Relaxed structures: PtS2

In PtS2, a fraction x of the S atoms was replaced by Te. Every composition used one cell of 12 atoms with 8 of these sites, and the atoms and the lattice relaxed.

Pt2TeS3 (P-3m1), relaxed in rVV10 (VASP):
{"group": "P-3m1", "cell": {"a": 7.438, "c": 5.415}, "sites": [["Pt", "1a", 0, 0, 0], ["Pt", "3e", 0, 0.5, 0], ["S", "6i", 0.1688, 0.3376, 0.2155], ["Te", "2d", "1/3", "2/3", 0.6842]]}

Pt4Te5S3 (P3m1), relaxed in rVV10 (VASP):
{"group": "P3m1", "cell": {"a": 7.91, "c": 5.252}, "sites": [["Pt", "1c", "2/3", "1/3", 0.9748], ["Pt", "3d", 0.1714, 0.3428, 0.9916], ["S", "3d", 0.0076, 0.5038, 0.7627], ["Te", "1a", 0, 0, 0.7149], ["Te", "1b", "1/3", "2/3", 0.2939], ["Te", "3d", 0.3365, 0.1683, 0.2511]]}

Pt4Te7S (P3m1), relaxed in r2SCAN+D3(BJ) (our DFT code):
{"group": "P3m1", "cell": {"a": 7.957, "c": 5.273}, "sites": [["Pt", "1a", 0, 0, 0.0017], ["Pt", "3d", 0.5042, 0.0084, 0.9938], ["S", "1c", "2/3", "1/3", 0.7883], ["Te", "1b", "1/3", "2/3", 0.2325], ["Te", "3d", 0.1654, 0.3308, 0.7332], ["Te", "3d", 0.3339, 0.1669, 0.2656]]}

Pt4Te7S (P3m1), relaxed in rVV10 (VASP):
{"group": "P3m1", "cell": {"a": 8.134, "c": 5.426}, "sites": [["Pt", "1b", "1/3", "2/3", 0.0022], ["Pt", "3d", 0.3246, 0.1623, 0.9936], ["S", "1a", 0, 0, 0.789], ["Te", "1c", "2/3", "1/3", 0.2312], ["Te", "3d", 0.0029, 0.5014, 0.7339], ["Te", "3d", 0.1663, 0.3326, 0.2651]]}

PtTe2 (P-3m1), relaxed in r2SCAN+D3(BJ) (our DFT code):
{"group": "P-3m1", "cell": {"a": 4.039, "c": 5.268}, "sites": [["Pt", "1a", 0, 0, 0], ["Te", "2d", "1/3", "2/3", 0.2584]]}

PtTe2 (P-3m1), relaxed in rVV10 (VASP):
{"group": "P-3m1", "cell": {"a": 4.132, "c": 5.426}, "sites": [["Pt", "1a", 0, 0, 0], ["Te", "2d", "1/3", "2/3", 0.2575]]}
